Relaxed structures: Sc2PCl

In Sc2PCl at 3 GPa, every Cl atom was replaced by Br or I. Each began in the structure of Sc2PCl, and the atoms and the lattice relaxed at 3 GPa within its symmetry.

Sc2PBr (Fmmm), at 3 GPa, relaxed in r2SCAN (VASP):
{"group": "Fmmm", "cell": {"a": 7.116, "b": 7.758, "c": 11.74}, "sites": [["Br", "8h", 0, 0.2005, 0], ["P", "8i", 0, 0, 0.3058], ["Sc", "8f", 0.25, 0.25, 0.25], ["Sc", "8g", 0.199, 0, 0.5]]}

Sc2PBr (Fmmm), at 3 GPa, relaxed in PBEsol (Quantum ESPRESSO):
{"group": "Fmmm", "cell": {"a": 7.069, "b": 7.642, "c": 11.391}, "sites": [["Br", "8h", 0, 0.2017, 0], ["P", "8i", 0, 0, 0.3024], ["Sc", "8f", 0.25, 0.25, 0.25], ["Sc", "8g", 0.2, 0, 0.5]]}

Sc2PI (Fmmm), at 3 GPa, relaxed in r2SCAN (VASP):
{"group": "Fmmm", "cell": {"a": 7.347, "b": 8.205, "c": 11.55}, "sites": [["I", "8h", 0, 0.2003, 0], ["P", "8i", 0, 0, 0.3007], ["Sc", "8f", 0.25, 0.25, 0.25], ["Sc", "8g", 0.1909, 0, 0.5]]}

Sc2PI (Fmmm), at 3 GPa, relaxed in PBEsol (Quantum ESPRESSO):
{"group": "Fmmm", "cell": {"a": 7.285, "b": 8.082, "c": 11.206}, "sites": [["I", "8h", 0, 0.2013, 0], ["P", "8i", 0, 0, 0.2974], ["Sc", "8f", 0.25, 0.25, 0.25], ["Sc", "8g", 0.192, 0, 0.5]]}
